Relaxed structures: In3GaAl3As7

In In3GaAl3As7, every As atom was replaced by P or Sb. Each began in the structure of In3GaAl3As7, and the atoms and the lattice relaxed within its symmetry.

In3GaAl3P7 (Cm), held on the lattice of In3GaAl3As7, relaxed in PBEsol (VASP):
{"group": "Cm", "cell": {"a": 7.166, "b": 4.137, "c": 23.815, "beta": 95.76}, "sites": [["Al", "2a", 0.1416, 0, 0.4248], ["Al", "2a", 0.2176, 0.5, 0.1527], ["Al", "2a", 0.3536, 0.5, 0.561], ["Ga", "2a", 0.4294, 0, 0.2884], ["In", "2a", 0.003, 0, 0.0091], ["In", "2a", 0.0684, 0.5, 0.7053], ["In", "2a", 0.2858, 0, 0.8573], ["P", "2a", 0.0311, 0.5, 0.5934], ["P", "2a", 0.1072, 0, 0.3216], ["P", "2a", 0.1833, 0.5, 0.0498], ["P", "2a", 0.2487, 0, 0.7461], ["P", "2a", 0.3191, 0.5, 0.4574], ["P", "2a", 0.395, 0, 0.185], ["P", "2a", 0.4661, 0.5, 0.898]]}
